Crystal record: FeCoNiPt (Imm2)

FeCoNiPt was built from FeCoNi2 (P4mm; itself made from Ni by substitution) by replacing 50% of the Ni by Pt in an ordered pattern.

Structure relaxed by PBEsol in the program VASP. Relaxed separately: the machine-learned potential PET-OMat-S.

Computing times, on virtual CPUs of a shared server
Method | k-points | One run
PBEsol (VASP) | 11×11×11 | 3.4 min on 16 CPUs
PET-OMat-S | n/a | under 1 s on 1 CPU
One run is the wall time to compute the 8-atom cell from scratch, at fixed geometry with those k-points, plus any analysis of its bands, orbitals and charges, which differs between methods.

The density of states is a broadened average over interpolated bands, and can be 20% or more from the value at the Fermi level itself. Bulk FeCoNiPt was computed with parallel spins. At its relaxed geometry under PBEsol, one antiparallel start ends about 90 meV per magnetic atom higher, and no other order was tried.

data_FeCoNiPt
_symmetry_space_group_name_H-M 'Imm2'
_symmetry_Int_Tables_number 44
_cell_length_a 3.565
_cell_length_b 3.641
_cell_length_c 14.673
_cell_angle_alpha 90
_cell_angle_beta 90
_cell_angle_gamma 90
loop_
_atom_site_label
_atom_site_fract_x
_atom_site_fract_y
_atom_site_fract_z
Fe1 0 0.5 0.1201
Fe2 0.5 0 0.1213
Co1 0 0 0.0015
Co2 0 0 0.5028
Pt1 0 0.5 0.3808
Ni1 0.5 0 0.3824
Pt2 0 0 0.2455
Ni2 0 0 0.7457

Property | PBEsol | PET-OMat-S
Formation energy (eV/atom) | −0.068 | −0.086
Spin moment per atom (μB) | 1.33 | n/a
Volume per atom (Å³) | 11.90 | 12.37
Bulk modulus (GPa) | n/a | 173
Density of states within 0.4 eV of E_F (states/eV per atom) | 1.10 | n/a

It has no band gap in PBEsol, and the states at the Fermi level are mainly Co d, Ni d and Fe d. Local-orbital PBEsol in the program CP2K has no result, as it didn't converge within the allowed steps.

A sample of this composition has been made, with a cell that fits Fm-3m (Kitagawa, 2022).

At 0 K, PET-OMat-S finds no imaginary vibration in a supercell of 32 atoms. Its PBEsol energy of mixing from FeCoNi2 and FeCoPt2 in the P4mm structure is −31 meV/atom.